Relaxed structures: Y2ScGaN4

One point defect at a time was put into Y2ScGaN4: Y vacancy (site 1 of 2); Y vacancy (site 2 of 2); O interstitial. The perfect cell has 32 atoms. Its lattice was held, and the atoms relaxed.

A neutral Y vacancy (site 1 of 2) in Y2ScGaN4 (R3m), 32-atom cell, spin-polarized, relaxed in PBEsol:
{"group": "R3m", "cell": {"a": 6.575, "c": 31.434}, "sites": [["Ga", "3a", 0, 0, 0.4975], ["Ga", "9b", 0.0031, 0.5015, 0.4976], ["N", "3a", 0, 0, 0.1265], ["N", "3a", 0, 0, 0.3805], ["N", "3a", 0, 0, 0.6245], ["N", "3a", 0, 0, 0.868], ["N", "9b", 0.0015, 0.5007, 0.1283], ["N", "9b", 0.0158, 0.5079, 0.3851], ["N", "9b", 0.1687, 0.3374, 0.1996], ["N", "9b", 0.1764, 0.3529, 0.9537], ["Sc", "3a", 0, 0, 0.7556], ["Sc", "9b", 0.0095, 0.5048, 0.7532], ["Y", "3a", 0, 0, 0.2429], ["Y", "9b", 0.001, 0.5005, 0.0027], ["Y", "9b", 0.1687, 0.3374, 0.5804]]}

A neutral Y vacancy (site 2 of 2) in Y2ScGaN4 (R3m), 32-atom cell, relaxed in PBEsol:
{"group": "R3m", "cell": {"a": 6.575, "c": 31.434}, "sites": [["Ga", "3a", 0, 0, 0.4978], ["Ga", "9b", 0.1768, 0.3536, 0.8344], ["N", "3a", 0, 0, 0.1267], ["N", "3a", 0, 0, 0.3803], ["N", "3a", 0, 0, 0.6226], ["N", "3a", 0, 0, 0.8675], ["N", "9b", 0.0009, 0.5005, 0.1251], ["N", "9b", 0.0037, 0.5018, 0.3819], ["N", "9b", 0.0205, 0.5103, 0.6266], ["N", "9b", 0.1716, 0.3433, 0.1971], ["Sc", "3a", 0, 0, 0.7562], ["Sc", "9b", 0.1681, 0.3362, 0.0892], ["Y", "3a", 0, 0, 0.0044], ["Y", "9b", 0.0036, 0.5018, 0.0008], ["Y", "9b", 0.1675, 0.3351, 0.578]]}

A neutral O interstitial in Y2ScGaN4 (R3m), 32-atom cell, relaxed in PBEsol:
33
Lattice="-3.2875 5.6941 0 -3.2875 -5.6941 0 3.2875 -1.898 10.478" pbc="T T T"
N -3.226 -3.793 1.392
N -4.875 -0.964 1.412
N -1.585 -0.972 1.4
N -3.229 1.885 1.379
Y -1.598 0.941 2.735
Y -1.585 -4.751 2.794
Y 0.06 -1.921 2.826
Y -3.231 -1.9 2.853
N -3.228 0.082 4.102
N -1.612 -2.861 4.203
N 0.031 -0.046 4.193
N -1.606 2.796 4.198
Ga -0.153 1.668 5.184
Ga -0.094 -3.821 5.323
Ga -1.7 -0.82 5.295
Ga 1.573 -0.927 5.375
N -3.323 -1.454 6.342
N -1.571 0.874 6.518
N -1.526 -4.826 6.557
O -3.159 -2.821 6.599
N 0.078 -1.933 6.562
Sc 0.098 0.001 7.738
Sc -1.462 -2.873 7.78
Sc -3.182 0.092 7.792
Sc -1.593 2.841 7.773
N 0.087 -3.798 9.026
N -1.572 -0.986 9.025
N 1.716 -0.978 9.05
N 0.07 1.868 9.092
Y -1.572 -4.749 10.447
Y -3.209 -1.913 10.42
Y 0.075 -1.895 10.448
Y -1.564 0.943 10.455
